Relaxed structures: NiTiO3

In NiTiO3, one O atom in 24 was replaced by N or F. All runs used one cell of 40 atoms, in which the atoms and the lattice relaxed.

N substituting for O in NiTiO3 (R-3), 1 in 24, spin-polarized, not the ground state, relaxed in r2SCAN:
40
Lattice="0.0081 -5.7967 -4.5592 -5.0212 2.913 -4.5689 5.0142 2.8996 -4.5697" pbc="T T T"
Ni 0 0.015 -11.622
O -0.789 1.407 -10.284
O -0.794 -1.302 -10.202
O 1.527 -0.042 -10.233
Ti 2.489 -1.444 -9.472
Ti -0.024 2.894 -9.475
Ti -2.499 -1.425 -9.435
Ti 0.03 -0.025 -8.775
O -1.784 -2.811 -8.015
O 3.257 -2.817 -8.018
O -4.051 -1.375 -8.025
O -1.69 -0.14 -8.016
O 3.321 -0.138 -8.015
O 0.715 1.55 -8.046
O -1.55 2.973 -8.033
O 0.815 4.22 -8.028
N 1.041 -1.416 -7.928
Ni 0.023 -2.871 -7.085
Ni -2.516 1.458 -7.074
Ni 2.505 1.462 -7.074
Ni 2.49 -1.427 -6.698
Ni -2.508 -1.438 -6.626
Ni -0.007 2.906 -6.641
O -0.792 -4.184 -5.662
O 1.574 -2.942 -5.654
O 1.689 0.125 -5.699
O -3.346 0.153 -5.674
O -0.966 1.392 -5.677
O 4.044 1.4 -5.67
O -3.224 2.834 -5.67
O 1.782 2.812 -5.681
O -0.734 -1.533 -5.649
Ti -0.007 0 -4.888
Ti 0.005 -2.906 -4.254
Ti -2.522 1.463 -4.251
Ti 2.518 1.455 -4.246
O 0.716 -1.362 -3.464
O -1.545 0.073 -3.463
O 0.829 1.311 -3.473
Ni 0.005 0.013 -2.062

N substituting for O in NiTiO3 (R-3), 1 in 24, spin-polarized, not the ground state, relaxed in PBEsol:
40
Lattice="0.0053 -5.7689 -4.5031 -5.0004 2.8968 -4.5128 4.9925 2.8861 -4.511" pbc="T T T"
Ni -0.008 0.012 -11.462
O -0.802 1.392 -10.163
O -0.787 -1.308 -10.091
O 1.518 -0.032 -10.114
Ti -2.491 -1.422 -9.307
Ti 2.481 -1.439 -9.348
Ti -0.026 2.87 -9.348
Ti 0.036 -0.041 -8.669
O -1.764 -2.797 -7.907
O 3.247 -2.795 -7.905
O -4.042 -1.386 -7.912
O -1.696 -0.133 -7.905
O 3.295 -0.123 -7.903
O 0.728 1.545 -7.935
O -1.55 2.941 -7.922
O 0.798 4.208 -7.915
N 1.034 -1.413 -7.804
Ni 0.028 -2.839 -7.002
Ni -2.507 1.448 -6.972
Ni 2.494 1.453 -6.97
Ni -2.5 -1.436 -6.56
Ni 2.476 -1.423 -6.625
Ni -0.007 2.889 -6.574
O -0.78 -4.173 -5.601
O 1.566 -2.916 -5.589
O -0.746 -1.529 -5.593
O -3.322 0.139 -5.614
O 1.693 0.119 -5.632
O -0.961 1.4 -5.618
O 4.032 1.408 -5.608
O -3.229 2.814 -5.611
O 1.761 2.794 -5.622
Ti -0.01 0.002 -4.818
Ti 0.006 -2.893 -4.213
Ti 2.505 1.445 -4.202
Ti -2.518 1.452 -4.21
O 0.726 -1.349 -3.412
O -1.543 0.058 -3.41
O 0.811 1.322 -3.419
Ni 0.003 0.016 -2.054

F substituting for O in NiTiO3 (R-3), 1 in 24, spin-polarized, not the ground state, relaxed in r2SCAN:
40
Lattice="-0.0081 -5.8111 -4.5876 -5.0326 2.9032 -4.5937 5.035 2.914 -4.5895" pbc="T T T"
Ni -0.008 0 -11.731
O -0.842 -1.299 -10.298
O 1.543 -0.071 -10.258
O -0.723 1.403 -10.288
Ti -2.517 -1.467 -9.489
Ti 2.579 -1.45 -9.526
Ti 0.036 2.986 -9.454
Ti -0.094 0.167 -8.992
O -1.795 -2.83 -8.068
O 3.183 -2.795 -8.069
O -4.072 -1.396 -8.067
F 0.879 -1.404 -8.091
O 3.318 -0.17 -8.082
O -1.69 -0.14 -8.075
O 0.735 1.543 -8.063
O -1.548 2.984 -8.07
O 0.837 4.229 -8.075
Ni -0.041 -2.973 -7.061
Ni -2.503 1.458 -7.102
Ni 2.511 1.451 -7.107
Ni -2.519 -1.456 -6.656
Ni 0.004 2.918 -6.656
Ni 2.547 -1.467 -6.609
O -0.817 -4.253 -5.711
O 1.53 -2.974 -5.689
O -0.716 -1.557 -5.694
O -3.328 0.147 -5.701
O 1.69 0.136 -5.707
O -0.958 1.389 -5.698
O 4.063 1.413 -5.69
O -3.229 2.818 -5.697
O 1.787 2.84 -5.684
Ti 0.003 -0.005 -4.917
Ti -2.49 1.441 -4.283
Ti 2.502 1.455 -4.284
Ti 0.009 -2.894 -4.246
O 0.731 -1.377 -3.472
O -1.541 0.05 -3.485
O 0.819 1.301 -3.487
Ni 0.012 -0.028 -2.085

F substituting for O in NiTiO3 (R-3), 1 in 24, spin-polarized, not the ground state, relaxed in PBEsol:
40
Lattice="-0.0096 -5.782 -4.5262 -5.0147 2.897 -4.5443 5.0107 2.9058 -4.5344" pbc="T T T"
Ni -0.014 0.014 -11.571
O -0.834 -1.285 -10.188
O -0.727 1.422 -10.162
O 1.541 -0.043 -10.147
Ti -2.514 -1.45 -9.368
Ti 2.558 -1.433 -9.399
Ti 0.028 3.007 -9.338
Ti -0.095 0.175 -8.891
O -1.775 -2.805 -7.96
O 3.179 -2.774 -7.954
O -4.062 -1.396 -7.959
F 0.854 -1.393 -8.014
O 3.289 -0.156 -7.964
O -1.695 -0.118 -7.974
O 0.732 1.541 -7.958
O -1.548 2.973 -7.971
O 0.826 4.229 -7.974
Ni -2.496 1.462 -7.009
Ni 2.496 1.452 -7.005
Ni -0.045 -2.961 -6.948
Ni -2.513 -1.441 -6.594
Ni -0.002 2.908 -6.593
Ni 2.537 -1.458 -6.522
O -0.806 -4.248 -5.635
O 1.524 -2.945 -5.629
O -0.735 -1.552 -5.631
O -3.312 0.144 -5.644
O 1.688 0.13 -5.647
O -0.951 1.4 -5.64
O 4.045 1.422 -5.64
O -3.231 2.811 -5.645
O 1.762 2.827 -5.628
Ti 0 -0.011 -4.851
Ti 0.003 -2.883 -4.197
Ti -2.468 1.442 -4.245
Ti 2.481 1.458 -4.234
O 0.741 -1.366 -3.424
O -1.543 0.037 -3.434
O 0.803 1.306 -3.436
Ni 0.012 -0.025 -2.075
